Crystal record: Be3ZnSe3Te (Pm)

Be3ZnSe3Te was modelled from Cd3ZnSe3Te (Pm; itself made from CdSe by substitution) by replacing Cd by Be.

Method
Structure relaxed by r2SCAN in our DFT code. Also run on that structure: G0W0@HSE06 (VASP). Relaxed separately: PBEsol (our DFT code).

Computing times, on virtual CPUs of a shared AMD EPYC server
Method | k-points | One run
r2SCAN (our DFT code) | 4×7×4 | 66 s on 1 CPU
PBEsol (our DFT code) | 4×7×4 | 44 s on 1 CPU
r2SCAN+SOC (our DFT code) | 4×7×4 | 2 min on 1 CPU
HISS (our DFT code) | 3×4×3 | 1.7 min on 1 CPU
HSE06 (VASP) | 3×4×3 | not given
G0W0@HSE06 (VASP) | 2×4×2 | not given
evGW0@r2SCAN (VASP) | 2×4×2 | not given
One run is the wall time to compute the 8-atom cell from scratch, at fixed geometry with those k-points, plus any analysis of its bands, orbitals and charges, which differs between methods. Semilocal runs correct the energies, forces and stresses of HISS (our DFT code) and HSE06 (VASP) for a coarse k-mesh, and a single run's time leaves them out.

The G0W0@HSE06 gap is rough, as its basis and k-mesh aren't fully converged. Spin-orbit coupling is left out of the properties listed below, though the crystal holds Te.

Properties
Property | r2SCAN | G0W0@HSE06 | PBEsol
Band gap (eV) | 1.92 | 2.87 | 1.37
Formation energy (eV/atom) | −0.727 | n/a | −0.595
Volume per atom (Å³) | 19.94 | n/a | 19.49
Mean static permittivity | n/a | n/a | 8.9
Bulk modulus (GPa) | n/a | n/a | 69
Harmonic-mean electron mass (m_e) | 0.412 | n/a | 0.403

In r2SCAN the gap is indirect; the valence edge is mainly Te p. The self-consistent evGW0@r2SCAN in the program VASP gives a band gap of 2.80 eV.

Stability
At 0 K, r2SCAN finds no imaginary vibration at the zone centre.

Structure
The crystal is monoclinic (Pm). Its primitive cell in extended XYZ format, in Å:
8
Lattice="0.0027 6.2995 0 0 0 3.8054 6.6531 0.0349 0" pbc="T T T"
Zn 4.306 0.117 0
Se 2.106 5.479 0
Se 1.148 2.336 1.903
Se 4.401 2.522 0
Be 2.194 3.183 0
Be 1.218 0.048 1.903
Be 5.572 3.062 1.903
Te 5.677 5.463 1.903

Zn has 2 Se at 2.39 to 2.41 and 2 Te at 2.53 Å.